Relaxed structures: AgInO2

One point defect at a time was put into AgInO2: Ag vacancy; Ag-on-In antisite; H interstitial. The perfect cell has 28 atoms. Its lattice was held, and the atoms relaxed.

A neutral Ag vacancy in AgInO2 (R-3m), 28-atom cell, spin-polarized, relaxed in PBE (Quantum ESPRESSO):
{"group": "R-3", "cell": {"a": 8.829, "c": 19.101}, "sites": [["Ag", "18f", 0.041, 0.8068, 0.6661], ["In", "3b", 0, 0, 0.5], ["In", "18f", 0.0483, 0.8142, 0.1647], ["O", "6c", 0, 0, 0.1122], ["O", "18f", 0.0422, 0.8059, 0.5568], ["O", "18f", 0.0484, 0.8068, 0.7748]]}

A neutral Ag-on-In antisite in AgInO2 (R-3m), 28-atom cell, spin-polarized, relaxed in PBE (Quantum ESPRESSO):
{"group": "R-3", "cell": {"a": 8.829, "c": 19.101}, "sites": [["Ag", "3a", 0, 0, 0], ["Ag", "3b", 0, 0, 0.5], ["Ag", "18f", 0.0485, 0.8084, 0.6665], ["In", "18f", 0.048, 0.8093, 0.1668], ["O", "6c", 0, 0, 0.11], ["O", "18f", 0.0479, 0.8098, 0.7764], ["O", "18f", 0.0486, 0.8066, 0.5574]]}

A neutral H interstitial in AgInO2 (R-3m), 28-atom cell, relaxed in PBE (Quantum ESPRESSO):
29
Lattice="3.3372 3.8534 6.367 -5.0057 0.9634 6.367 1.6686 -4.8168 6.367" pbc="T T T"
O 0.025 0.041 2.056
O -0.037 -1.892 4.247
O -1.702 0.962 4.234
O 1.665 0.993 4.229
Ag 1.621 -4.725 6.324
Ag 0.029 -1.918 6.332
Ag -1.683 0.992 6.344
Ag 1.564 0.992 6.328
O -0.037 -1.964 8.416
O 1.623 0.99 8.43
O -1.651 1.016 8.474
In -0.022 -0.049 9.44
In 1.699 2.939 9.445
In -1.79 2.955 9.419
In -1.707 -2.891 9.528
In 1.63 -2.872 9.538
In 3.301 0.034 9.537
In -3.341 0.015 9.554
O -1.66 -0.948 10.592
O 1.641 -0.945 10.612
O 0.305 1.749 10.819
H 1.037 1.325 11.317
Ag 1.649 -1.061 12.719
Ag -1.708 -0.915 12.68
Ag -0.583 2.275 12.809
O 1.628 -1.015 14.842
O -1.759 -0.904 14.772
O -0.037 1.953 14.868
O -0.032 -0.022 16.963
